Computed properties of Ti2Ta (Cmcm)

This crystal was derived from Ti2V (Cmcm) by replacing V by Ta.

Method
We optimised the atoms and lattice with plane-wave r2SCAN in our DFT code, keeping the symmetry. For comparison we relaxed it with the hybrid HSE06 (our DFT code), PBEsol (our DFT code) and the hybrid HSEsol+SOC (our DFT code).

Computing times, on virtual CPUs of a shared AMD EPYC server
Method | k-points | One run
r2SCAN (our DFT code) | 8×8×8 | 59 s on 1 CPU
r2SCAN (VASP) | 8×8×8 | not given
PBEsol (our DFT code) | 8×8×8 | 45 s on 1 CPU
r2SCAN+SOC (our DFT code) | 8×8×8 | 90 s on 2 CPUs
OFR2 (VASP) | 8×8×8 | not given
HSE06 (our DFT code) | 7×7×7 | 62 s on 4 CPUs
HSEsol+SOC (our DFT code) | 7×7×7 | 2.6 min on 16 CPUs
One run is the wall time to compute the 6-atom cell from scratch, at fixed geometry with those k-points, plus any analysis of its bands, orbitals and charges, which differs between methods.

A machine-learned potential finds that this structure, once disturbed, distorts and gains at least 19 meV per atom. HSE06 tends to make a metal's bands too wide and its moments too large, so a GGA is often nearer to measurement. HSEsol+SOC tends to make a metal's bands too wide and its moments too large, so a GGA is often nearer to measurement. HSEsol is HSE06's screened hybrid on PBEsol in place of PBE. The density of states is a broadened average over interpolated bands, and can be 20% or more from the value at the Fermi level itself. A review of the runs doubts the density of states from HSE06 (our DFT code) and HSEsol+SOC (our DFT code), as the k-mesh, or the interpolation on it, may be too coarse.

Structure
{"space_group": "Cmcm (No. 63)", "abc_angstrom": [8.417, 5.301, 4.725], "angles": [90, 90, 90], "sites": [["Ti", "8g", 0.165, 0.1373, 0.25], ["Ta", "4c", 0, 0.6363, 0.25]]}

Properties
Method | Formation energy (eV/atom) | Volume per atom (Å³) | Density of states at E_F (states/eV per atom) | Highest phonon at Γ (cm⁻¹)
r2SCAN | 0.089 | 17.57 | 1.16 | n/a
HSE06 | 0.097 | 17.57 | 0.86 | n/a
PBEsol | 0.090 | 17.06 | 1.28 | 251
HSEsol+SOC | n/a | 17.11 | 0.83 | n/a

It has no band gap in r2SCAN, and the states at the Fermi level are mainly Ti d and Ta d. It has none in HSE06 or HSEsol+SOC either. The machine-learned potential MACE-MPA-0 disagrees on the highest TO phonon at Γ, giving 178 cm⁻¹.

Stability
At 0 K, PBEsol finds it unstable against strain, though HSE06 finds no imaginary vibration at the zone centre. In r2SCAN it is unstable against its elements.